Relaxed structures: CuAl3

The amount of In in CuAl3 was varied, by putting it in place of one Al atom (site 5 of 7) in cells of 64 and 16 atoms. In each cell the atoms and the lattice relaxed.

CuAl3 (P-3m1), relaxed in r2SCAN (our DFT code):
{"group": "P-3m1", "cell": {"a": 2.799, "c": 34.576}, "sites": [["Al", "1a", 0, 0, 0], ["Al", "1b", 0, 0, 0.5], ["Al", "2c", 0, 0, 0.1341], ["Al", "2c", 0, 0, 0.2496], ["Al", "2d", "1/3", "2/3", 0.067], ["Al", "2d", "1/3", "2/3", 0.3157], ["Al", "2d", "1/3", "2/3", 0.5671], ["Cu", "2c", 0, 0, 0.374], ["Cu", "2d", "1/3", "2/3", 0.8082]]}

CuAl3 (P-3m1), relaxed in PBEsol (our DFT code):
{"group": "P-3m1", "cell": {"a": 2.812, "c": 34.5}, "sites": [["Al", "1a", 0, 0, 0], ["Al", "1b", 0, 0, 0.5], ["Al", "2c", 0, 0, 0.1348], ["Al", "2c", 0, 0, 0.2495], ["Al", "2d", "1/3", "2/3", 0.0674], ["Al", "2d", "1/3", "2/3", 0.3161], ["Al", "2d", "1/3", "2/3", 0.5675], ["Cu", "2c", 0, 0, 0.374], ["Cu", "2d", "1/3", "2/3", 0.8078]]}

CuAl3 (P-3m1), relaxed in LDA (GPAW):
{"group": "P-3m1", "cell": {"a": 2.791, "c": 34.129}, "sites": [["Al", "1a", 0, 0, 0], ["Al", "1b", 0, 0, 0.5], ["Al", "2c", 0, 0, 0.1352], ["Al", "2c", 0, 0, 0.2496], ["Al", "2d", "1/3", "2/3", 0.0676], ["Al", "2d", "1/3", "2/3", 0.3164], ["Al", "2d", "1/3", "2/3", 0.5676], ["Cu", "2c", 0, 0, 0.3741], ["Cu", "2d", "1/3", "2/3", 0.8076]]}

CuAl3 (P-3m1), relaxed in r2SCAN+SOC (our DFT code):
{"group": "P-3m1", "cell": {"a": 2.799, "c": 34.592}, "sites": [["Al", "1a", 0, 0, 0], ["Al", "1b", 0, 0, 0.5], ["Al", "2c", 0, 0, 0.1341], ["Al", "2c", 0, 0, 0.2496], ["Al", "2d", "1/3", "2/3", 0.0671], ["Al", "2d", "1/3", "2/3", 0.3157], ["Al", "2d", "1/3", "2/3", 0.5671], ["Cu", "2c", 0, 0, 0.3741], ["Cu", "2d", "1/3", "2/3", 0.8081]]}

CuAl3 (P-3m1), relaxed in HSE12s (our DFT code):
{"group": "P-3m1", "cell": {"a": 2.826, "c": 34.934}, "sites": [["Al", "1a", 0, 0, 0], ["Al", "1b", 0, 0, 0.5], ["Al", "2c", 0, 0, 0.1339], ["Al", "2c", 0, 0, 0.2501], ["Al", "2d", "1/3", "2/3", 0.0674], ["Al", "2d", "1/3", "2/3", 0.3151], ["Al", "2d", "1/3", "2/3", 0.5669], ["Cu", "2c", 0, 0, 0.3736], ["Cu", "2d", "1/3", "2/3", 0.808]]}

CuAl3 (P-3m1), relaxed in HSE06 (our DFT code):
{"group": "P-3m1", "cell": {"a": 2.829, "c": 34.801}, "sites": [["Al", "1a", 0, 0, 0], ["Al", "1b", 0, 0, 0.5], ["Al", "2c", 0, 0, 0.1345], ["Al", "2c", 0, 0, 0.2501], ["Al", "2d", "1/3", "2/3", 0.0678], ["Al", "2d", "1/3", "2/3", 0.3154], ["Al", "2d", "1/3", "2/3", 0.5672], ["Cu", "2c", 0, 0, 0.3736], ["Cu", "2d", "1/3", "2/3", 0.8077]]}

In substituting for Al (site 5 of 7) in CuAl3 (P-3m1), 2.08% In, relaxed in r2SCAN (our DFT code):
{"group": "P3m1", "cell": {"a": 5.625, "c": 34.582}, "sites": [["Al", "1a", 0, 0, 0.066], ["Al", "1a", 0, 0, 0.5683], ["Al", "1b", "1/3", "2/3", 0.1327], ["Al", "1b", "1/3", "2/3", 0.2489], ["Al", "1b", "1/3", "2/3", 0.5008], ["Al", "1b", "1/3", "2/3", 0.7506], ["Al", "1b", "1/3", "2/3", 0.8656], ["Al", "1b", "1/3", "2/3", 0.9992], ["Al", "1c", "2/3", "1/3", 0.4361], ["Al", "1c", "2/3", "1/3", 0.6847], ["Al", "1c", "2/3", "1/3", 0.9324], ["Al", "3d", 0.0001, 0.5001, 0.568], ["Al", "3d", 0.1665, 0.333, 0.9324], ["Al", "3d", 0.1667, 0.3334, 0.6847], ["Al", "3d", 0.1668, 0.3336, 0.434], ["Al", "3d", 0.3318, 0.1659, 0.5015], ["Al", "3d", 0.3327, 0.1663, 0.1327], ["Al", "3d", 0.3331, 0.1666, 0.9992], ["Al", "3d", 0.3332, 0.1666, 0.7506], ["Al", "3d", 0.3333, 0.1666, 0.8656], ["Al", "3d", 0.3378, 0.1689, 0.2471], ["Al", "3d", 0.5001, 0.0002, 0.066], ["Al", "3d", 0.5009, 0.0017, 0.3157], ["Cu", "1a", 0, 0, 0.8081], ["Cu", "1b", "1/3", "2/3", 0.3744], ["Cu", "1b", "1/3", "2/3", 0.6266], ["Cu", "1c", "2/3", "1/3", 0.1897], ["Cu", "3d", 0.0001, 0.5, 0.8081], ["Cu", "3d", 0.1677, 0.3354, 0.1904], ["Cu", "3d", 0.3336, 0.1668, 0.6266], ["Cu", "3d", 0.3532, 0.1766, 0.377], ["In", "1a", 0, 0, 0.3171]]}

In substituting for Al (site 5 of 7) in CuAl3 (P-3m1), 2.08% In, relaxed in PBEsol (our DFT code):
{"group": "P3m1", "cell": {"a": 5.647, "c": 34.526}, "sites": [["Al", "1a", 0, 0, 0.0663], ["Al", "1a", 0, 0, 0.5688], ["Al", "1b", "1/3", "2/3", 0.1333], ["Al", "1b", "1/3", "2/3", 0.2487], ["Al", "1b", "1/3", "2/3", 0.5007], ["Al", "1b", "1/3", "2/3", 0.7507], ["Al", "1b", "1/3", "2/3", 0.865], ["Al", "1b", "1/3", "2/3", 0.9992], ["Al", "1c", "2/3", "1/3", 0.4359], ["Al", "1c", "2/3", "1/3", 0.6844], ["Al", "1c", "2/3", "1/3", 0.9321], ["Al", "3d", 0.0002, 0.5001, 0.5684], ["Al", "3d", 0.1665, 0.3331, 0.9321], ["Al", "3d", 0.1667, 0.3334, 0.6844], ["Al", "3d", 0.1667, 0.3335, 0.4334], ["Al", "3d", 0.3315, 0.1657, 0.5015], ["Al", "3d", 0.3326, 0.1663, 0.1334], ["Al", "3d", 0.3331, 0.1666, 0.9992], ["Al", "3d", 0.3332, 0.1666, 0.7507], ["Al", "3d", 0.3333, 0.1666, 0.865], ["Al", "3d", 0.3376, 0.1688, 0.2471], ["Al", "3d", 0.5001, 0.0001, 0.0663], ["Al", "3d", 0.5006, 0.0011, 0.3159], ["Cu", "1a", 0, 0, 0.8078], ["Cu", "1b", "1/3", "2/3", 0.3742], ["Cu", "1b", "1/3", "2/3", 0.6267], ["Cu", "1c", "2/3", "1/3", 0.19], ["Cu", "3d", 0.0002, 0.5001, 0.8078], ["Cu", "3d", 0.1679, 0.3358, 0.1907], ["Cu", "3d", 0.3337, 0.1669, 0.6268], ["Cu", "3d", 0.3552, 0.1776, 0.3767], ["In", "1a", 0, 0, 0.3173]]}

In substituting for Al (site 5 of 7) in CuAl3 (P-3m1), 2.08% In, relaxed in r2SCAN+SOC (our DFT code):
{"group": "P3m1", "cell": {"a": 5.624, "c": 34.592}, "sites": [["Al", "1a", 0, 0, 0.0659], ["Al", "1a", 0, 0, 0.5683], ["Al", "1b", "1/3", "2/3", 0.1326], ["Al", "1b", "1/3", "2/3", 0.2488], ["Al", "1b", "1/3", "2/3", 0.5008], ["Al", "1b", "1/3", "2/3", 0.7506], ["Al", "1b", "1/3", "2/3", 0.8656], ["Al", "1b", "1/3", "2/3", 0.9992], ["Al", "1c", "2/3", "1/3", 0.4362], ["Al", "1c", "2/3", "1/3", 0.6847], ["Al", "1c", "2/3", "1/3", 0.9325], ["Al", "3d", 0.0002, 0.5001, 0.568], ["Al", "3d", 0.1665, 0.3331, 0.9324], ["Al", "3d", 0.1667, 0.3334, 0.6847], ["Al", "3d", 0.1668, 0.3337, 0.434], ["Al", "3d", 0.3318, 0.1659, 0.5015], ["Al", "3d", 0.3327, 0.1664, 0.1327], ["Al", "3d", 0.3331, 0.1666, 0.9992], ["Al", "3d", 0.3332, 0.1666, 0.7506], ["Al", "3d", 0.3333, 0.1666, 0.8656], ["Al", "3d", 0.3377, 0.1689, 0.2471], ["Al", "3d", 0.5001, 0.0002, 0.066], ["Al", "3d", 0.5008, 0.0017, 0.3156], ["Cu", "1a", 0, 0, 0.8081], ["Cu", "1b", "1/3", "2/3", 0.3743], ["Cu", "1b", "1/3", "2/3", 0.6266], ["Cu", "1c", "2/3", "1/3", 0.1897], ["Cu", "3d", 0.0001, 0.5, 0.8081], ["Cu", "3d", 0.1677, 0.3354, 0.1904], ["Cu", "3d", 0.3336, 0.1668, 0.6266], ["Cu", "3d", 0.3536, 0.1768, 0.377], ["In", "1a", 0, 0, 0.3171]]}

In substituting for Al (site 5 of 7) in CuAl3 (P-3m1), 2.08% In, relaxed in HSE12s (our DFT code):
{"group": "P3m1", "cell": {"a": 5.677, "c": 34.904}, "sites": [["Al", "1a", 0, 0, 0.0654], ["Al", "1a", 0, 0, 0.568], ["Al", "1b", "1/3", "2/3", 0.1315], ["Al", "1b", "1/3", "2/3", 0.2484], ["Al", "1b", "1/3", "2/3", 0.5009], ["Al", "1b", "1/3", "2/3", 0.751], ["Al", "1b", "1/3", "2/3", 0.8667], ["Al", "1b", "1/3", "2/3", 0.9992], ["Al", "1c", "2/3", "1/3", 0.4363], ["Al", "1c", "2/3", "1/3", 0.6856], ["Al", "1c", "2/3", "1/3", 0.9329], ["Al", "3d", 0.0001, 0.5001, 0.5678], ["Al", "3d", 0.1665, 0.333, 0.9329], ["Al", "3d", 0.1667, 0.3334, 0.6856], ["Al", "3d", 0.1669, 0.3338, 0.4345], ["Al", "3d", 0.332, 0.166, 0.5015], ["Al", "3d", 0.3327, 0.1663, 0.1316], ["Al", "3d", 0.333, 0.1665, 0.9992], ["Al", "3d", 0.3332, 0.1666, 0.751], ["Al", "3d", 0.3332, 0.1666, 0.8667], ["Al", "3d", 0.3379, 0.1689, 0.2467], ["Al", "3d", 0.5001, 0.0002, 0.0654], ["Al", "3d", 0.5009, 0.0019, 0.3146], ["Cu", "1a", 0, 0, 0.8089], ["Cu", "1b", "1/3", "2/3", 0.374], ["Cu", "1b", "1/3", "2/3", 0.627], ["Cu", "1c", "2/3", "1/3", 0.1888], ["Cu", "3d", 0.0002, 0.5001, 0.8089], ["Cu", "3d", 0.1677, 0.3353, 0.1895], ["Cu", "3d", 0.3335, 0.1667, 0.627], ["Cu", "3d", 0.3513, 0.1757, 0.3767], ["In", "1a", 0, 0, 0.3165]]}

In substituting for Al (site 5 of 7) in CuAl3 (P-3m1), 2.08% In, relaxed in HSE06 (our DFT code):
{"group": "P3m1", "cell": {"a": 5.693, "c": 34.649}, "sites": [["Al", "1a", 0, 0, 0.0658], ["Al", "1a", 0, 0, 0.5684], ["Al", "1b", "1/3", "2/3", 0.1322], ["Al", "1b", "1/3", "2/3", 0.2483], ["Al", "1b", "1/3", "2/3", 0.5007], ["Al", "1b", "1/3", "2/3", 0.7512], ["Al", "1b", "1/3", "2/3", 0.8663], ["Al", "1b", "1/3", "2/3", 0.9993], ["Al", "1c", "2/3", "1/3", 0.4357], ["Al", "1c", "2/3", "1/3", 0.6855], ["Al", "1c", "2/3", "1/3", 0.9327], ["Al", "3d", 0.0001, 0.5, 0.5681], ["Al", "3d", 0.1665, 0.333, 0.9327], ["Al", "3d", 0.1667, 0.3334, 0.6855], ["Al", "3d", 0.1668, 0.3336, 0.4338], ["Al", "3d", 0.3317, 0.1658, 0.5014], ["Al", "3d", 0.3326, 0.1663, 0.1322], ["Al", "3d", 0.3331, 0.1666, 0.9993], ["Al", "3d", 0.3332, 0.1666, 0.7512], ["Al", "3d", 0.3333, 0.1666, 0.8663], ["Al", "3d", 0.3383, 0.1691, 0.2467], ["Al", "3d", 0.5001, 0.0002, 0.0659], ["Al", "3d", 0.5009, 0.0017, 0.3146], ["Cu", "1a", 0, 0, 0.8087], ["Cu", "1b", "1/3", "2/3", 0.3735], ["Cu", "1b", "1/3", "2/3", 0.6272], ["Cu", "1c", "2/3", "1/3", 0.1892], ["Cu", "3d", 0.0002, 0.5001, 0.8088], ["Cu", "3d", 0.1676, 0.3352, 0.1899], ["Cu", "3d", 0.3335, 0.1668, 0.6273], ["Cu", "3d", 0.3529, 0.1764, 0.3761], ["In", "1a", 0, 0, 0.3161]]}

In substituting for Al (site 5 of 7) in CuAl3 (P-3m1), 8.33% In, relaxed in r2SCAN (our DFT code):
16
Lattice="2.845 0 0 -1.4225 2.4638 0 0 0 34.8665" pbc="T T T"
Al 0 1.643 2.15
Al 0 0 4.437
Cu 1.422 0.821 6.406
Al 0 0 8.374
In 0 1.643 11.055
Cu 0 0 13.412
Al 1.422 0.821 15.369
Al 0 0 17.653
Al 0 1.643 19.942
Cu 0 0 21.946
Al 1.422 0.821 23.935
Al 0 0 26.204
Cu 0 1.643 28.173
Al 0 0 30.145
Al 1.422 0.821 32.435
Al 0 0 34.728

In substituting for Al (site 5 of 7) in CuAl3 (P-3m1), 8.33% In, relaxed in PBEsol (our DFT code):
16
Lattice="2.8558 0 0 -1.4279 2.4732 0 0 0 34.7566" pbc="T T T"
Al 0 1.649 2.167
Al 0 0 4.46
Cu 1.428 0.824 6.414
Al 0 0 8.366
In 0 1.649 11.024
Cu 0 0 13.341
Al 1.428 0.824 15.286
Al 0 0 17.585
Al 0 1.649 19.887
Cu 0 0 21.875
Al 1.428 0.824 23.845
Al 0 0 26.123
Cu 0 1.649 28.076
Al 0 0 30.031
Al 1.428 0.824 32.326
Al 0 0 34.626

In substituting for Al (site 5 of 7) in CuAl3 (P-3m1), 8.33% In, relaxed in LDA (GPAW):
16
Lattice="2.8321 0 0 -1.4161 2.4527 0 0 0 34.3806" pbc="T T T"
Al 0 1.635 2.159
Al 0 0 4.437
Cu 1.416 0.818 6.365
Al 0 0 8.288
In 0 1.635 10.912
Cu 0 0 13.18
Al 1.416 0.818 15.101
Al 0 0 17.385
Al 0 1.635 19.672
Cu 0 0 21.634
Al 1.416 0.818 23.577
Al 0 0 25.838
Cu 0 1.635 27.764
Al 0 0 29.693
Al 1.416 0.818 31.973
Al 0 0 34.258

In substituting for Al (site 5 of 7) in CuAl3 (P-3m1), 8.33% In, relaxed in r2SCAN+SOC (our DFT code):
16
Lattice="2.8447 0 0 -1.4223 2.4635 0 0 0 34.8708" pbc="T T T"
Al 0 1.642 2.149
Al 0 0 4.438
Cu 1.422 0.821 6.408
Al 0 0 8.377
In 0 1.642 11.059
Cu 0 0 13.415
Al 1.422 0.821 15.373
Al 0 0 17.656
Al 0 1.642 19.945
Cu 0 0 21.948
Al 1.422 0.821 23.937
Al 0 0 26.206
Cu 0 1.642 28.175
Al 0 0 30.147
Al 1.422 0.821 32.438
Al 0 0 34.732

In substituting for Al (site 5 of 7) in CuAl3 (P-3m1), 8.33% In, relaxed in HSE12s (our DFT code):
16
Lattice="2.8637 0 0 -1.4318 2.48 0 0 0 35.3978" pbc="T T T"
Al 0 1.653 2.195
Al 0 0 4.51
Cu 1.432 0.827 6.518
Al 0 0 8.534
In 0 1.653 11.219
Cu 0 0 13.604
Al 1.432 0.827 15.617
Al 0 0 17.933
Al 0 1.653 20.25
Cu 0 0 22.3
Al 1.432 0.827 24.32
Al 0 0 26.565
Cu 0 1.653 28.577
Al 0 0 30.586
Al 1.432 0.827 32.904
Al 0 0 35.249

In substituting for Al (site 5 of 7) in CuAl3 (P-3m1), 8.33% In, relaxed in HSE06 (our DFT code):
16
Lattice="2.8645 0 0 -1.4322 2.4807 0 0 0 35.2748" pbc="T T T"
Al 0 1.654 2.2
Al 0 0 4.516
Cu 1.432 0.827 6.511
Al 0 0 8.509
In 0 1.654 11.186
Cu 0 0 13.557
Al 1.432 0.827 15.552
Al 0 0 17.869
Al 0 1.654 20.185
Cu 0 0 22.219
Al 1.432 0.827 24.223
Al 0 0 26.47
Cu 0 1.654 28.467
Al 0 0 30.461
Al 1.432 0.827 32.781
Al 0 0 35.128
